Relaxed structures: AgInSe2

In AgInSe2, a fraction x of the Se atoms was replaced by Te. Every composition used one cell of 12 atoms with 6 of these sites, and the atoms and the lattice relaxed.

AgInSe2 (C2/m), relaxed in LDA (CP2K):
{"group": "C2/m", "cell": {"a": 6.791, "b": 3.914, "c": 6.773, "beta": 109.52}, "sites": [["Ag", "2a", 0, 0, 0], ["In", "2d", 0, 0.5, 0.5], ["Se", "4i", 0.2499, 0, 0.7521]]}

Ag3In3TeSe5 (Cm), relaxed in r2SCAN (our DFT code):
{"group": "Cm", "cell": {"a": 6.95, "b": 12.055, "c": 7.128, "beta": 109.74}, "sites": [["Ag", "2a", 0.1464, 0.5, 0.0005], ["Ag", "4b", 0.1834, 0.1754, 0.0005], ["In", "2a", 0.1724, 0, 0.4956], ["In", "4b", 0.1594, 0.3289, 0.4943], ["Se", "2a", 0.4205, 0, 0.2651], ["Se", "4b", 0.4044, 0.3336, 0.2603], ["Se", "4b", 0.4159, 0.1658, 0.7297], ["Te", "2a", 0.4346, 0.5, 0.7691]]}

Ag3In3TeSe5 (Cm), relaxed in HSE06 (our DFT code):
{"group": "Cm", "cell": {"a": 6.942, "b": 12.014, "c": 7.258, "beta": 110.33}, "sites": [["Ag", "2a", 0.1441, 0.5, 0.0011], ["Ag", "4b", 0.1977, 0.1754, 0.9964], ["In", "2a", 0.1692, 0, 0.4963], ["In", "4b", 0.157, 0.3292, 0.4945], ["Se", "2a", 0.4137, 0, 0.2725], ["Se", "4b", 0.3937, 0.3341, 0.2672], ["Se", "4b", 0.4177, 0.1654, 0.7233], ["Te", "2a", 0.4409, 0.5, 0.7676]]}

Ag3In3TeSe5 (Cm), relaxed in LDA (CP2K):
{"group": "Cm", "cell": {"a": 6.875, "b": 11.894, "c": 6.851, "beta": 109.68}, "sites": [["Ag", "2a", 0.1512, 0.5, 0.0019], ["Ag", "4b", 0.1769, 0.1741, 0.0043], ["In", "2a", 0.176, 0, 0.4963], ["In", "4b", 0.1593, 0.3281, 0.4936], ["Se", "2a", 0.4181, 0, 0.249], ["Se", "4b", 0.4114, 0.3343, 0.2471], ["Se", "4b", 0.4165, 0.1664, 0.7461], ["Te", "2a", 0.4263, 0.5, 0.7705]]}

AgInTeSe (P1), relaxed in PBEsol (our DFT code):
12
Lattice="6.1382 -3.5233 -0.0385 -0.0022 -7.0505 -0.0401 2.0664 -1.2129 -6.6424" pbc="T T T"
Te 6.129 -10.553 -5.162
Te 4.112 -7.062 -5.13
Se 2.035 -3.527 -4.918
In 2.131 -5.859 -3.309
In 6.209 -5.857 -3.333
In 3.971 -2.443 -3.305
Se 4.159 -4.761 -1.719
Se 2.038 -1.208 -1.693
Te 6.144 -8.273 -1.603
Ag 4.115 -6.945 -0.085
Ag 2.004 -3.42 -0.043
Ag 0.002 -0.182 -0.004

AgInTeSe (P1), relaxed in BEEF-vdW (VASP):
12
Lattice="6.3065 -3.6296 -0.0613 -0.0075 -7.2723 -0.0718 2.1298 -1.2776 -6.9423" pbc="T T T"
Ag 2.138 -1.47 -6.932
Te 6.238 -10.874 -5.407
Te 4.209 -7.294 -5.317
Se 2.064 -3.627 -5.078
In 2.196 -6.056 -3.472
In 6.385 -6.049 -3.514
In 4.079 -2.533 -3.48
Se 4.32 -4.953 -1.897
Se 2.116 -1.276 -1.869
Te 6.363 -8.558 -1.748
Ag 4.221 -7.148 -0.118
Ag 2.033 -3.512 -0.047

AgInTeSe (P1), relaxed in r2SCAN (our DFT code):
12
Lattice="6.1676 -3.5742 -0.07 -0.0045 -7.1558 -0.1159 2.0689 -1.3006 -6.8326" pbc="T T T"
Ag 4.041 -4.739 -6.891
Te 6.135 -10.689 -5.346
Te 4.142 -7.142 -5.276
Se 2.051 -3.56 -5.005
In 2.124 -5.989 -3.474
In 6.221 -5.98 -3.494
In 4.01 -2.511 -3.399
Se 4.171 -4.931 -1.899
Te 6.171 -8.501 -1.782
Se 2.029 -1.33 -1.841
Ag 4.176 -7.014 -0.132
Ag 0.007 -0.205 -0.004

AgInTeSe (P1), relaxed in LDA (CP2K):
12
Lattice="6.1037 -3.5026 -0.0323 -0.0063 -7.0163 -0.0299 2.0538 -1.1964 -6.5946" pbc="T T T"
Te 6.096 -10.502 -5.105
Te 4.08 -7.024 -5.08
Se 2.019 -3.513 -4.896
In 2.118 -5.821 -3.274
In 6.176 -5.817 -3.295
In 3.941 -2.428 -3.283
Se 4.127 -4.719 -1.684
Se 2.032 -1.188 -1.663
Te 6.104 -8.219 -1.588
Ag 4.086 -6.908 -0.078
Ag 1.997 -3.403 -0.045
Ag 0.004 -0.187 -0.011

Ag3In3Te5Se (Cm), relaxed in r2SCAN (our DFT code):
{"group": "Cm", "cell": {"a": 7.308, "b": 12.637, "c": 7.305, "beta": 109.69}, "sites": [["Ag", "2a", 0.0131, 0, 0.9991], ["Ag", "4b", 0.4918, 0.1604, 0.9953], ["In", "2a", 0.4897, 0, 0.5052], ["In", "4b", 0.0081, 0.1606, 0.5057], ["Se", "2a", 0.2449, 0, 0.7319], ["Te", "2a", 0.2394, 0.5, 0.2474], ["Te", "4b", 0.2494, 0.1664, 0.2486], ["Te", "4b", 0.2572, 0.3329, 0.7587]]}

Ag3In3Te5Se (Cm), relaxed in HSE06 (our DFT code):
{"group": "Cm", "cell": {"a": 7.285, "b": 12.622, "c": 7.373, "beta": 109.92}, "sites": [["Ag", "2a", 0.4816, 0.5, 0.0014], ["Ag", "4b", 0.0116, 0.3402, 0.0052], ["In", "2a", 0.0115, 0.5, 0.4973], ["In", "4b", 0.492, 0.3392, 0.4938], ["Se", "2a", 0.2498, 0.5, 0.2752], ["Te", "2a", 0.2724, 0, 0.7491], ["Te", "4b", 0.2316, 0.1672, 0.2449], ["Te", "4b", 0.2571, 0.3332, 0.7446]]}

Ag3In3Te5Se (Cm), relaxed in LDA (CP2K):
{"group": "Cm", "cell": {"a": 7.167, "b": 12.476, "c": 7.128, "beta": 109.7}, "sites": [["Ag", "2a", 0.0112, 0, 0.9977], ["Ag", "4b", 0.4919, 0.161, 0.994], ["In", "2a", 0.4888, 0, 0.5043], ["In", "4b", 0.0092, 0.16, 0.5077], ["Se", "2a", 0.2503, 0, 0.7479], ["Te", "2a", 0.2407, 0.5, 0.2377], ["Te", "4b", 0.2467, 0.1673, 0.2385], ["Te", "4b", 0.2567, 0.3336, 0.766]]}

AgInTe2 (C2/m), relaxed in PBEsol (our DFT code):
{"group": "C2/m", "cell": {"a": 7.264, "b": 4.219, "c": 7.22, "beta": 109.64}, "sites": [["Ag", "2a", 0, 0, 0], ["In", "2d", 0, 0.5, 0.5], ["Te", "4i", 0.2453, 0.5, 0.2366]]}

AgInTe2 (C2/m), relaxed in BEEF-vdW (VASP):
{"group": "C2/m", "cell": {"a": 7.519, "b": 4.345, "c": 7.493, "beta": 109.72}, "sites": [["Ag", "2a", 0, 0, 0], ["In", "2d", 0, 0.5, 0.5], ["Te", "4i", 0.2449, 0.5, 0.2448]]}

AgInTe2 (C2/m), relaxed in r2SCAN (our DFT code):
{"group": "C2/m", "cell": {"a": 7.392, "b": 4.254, "c": 7.359, "beta": 109.75}, "sites": [["Ag", "2a", 0, 0, 0], ["In", "2d", 0, 0.5, 0.5], ["Te", "4i", 0.2466, 0.5, 0.2468]]}

AgInTe2 (C2/m), relaxed in HSE06 (our DFT code):
{"group": "C2/m", "cell": {"a": 7.364, "b": 4.247, "c": 7.406, "beta": 109.8}, "sites": [["Ag", "2a", 0, 0, 0], ["In", "2d", 0, 0.5, 0.5], ["Te", "4i", 0.2395, 0.5, 0.2518]]}

AgInTe2 (C2/m), relaxed in LDA (CP2K):
{"group": "C2/m", "cell": {"a": 7.237, "b": 4.196, "c": 7.197, "beta": 109.65}, "sites": [["Ag", "2a", 0, 0, 0], ["In", "2d", 0, 0.5, 0.5], ["Te", "4i", 0.2454, 0.5, 0.237]]}
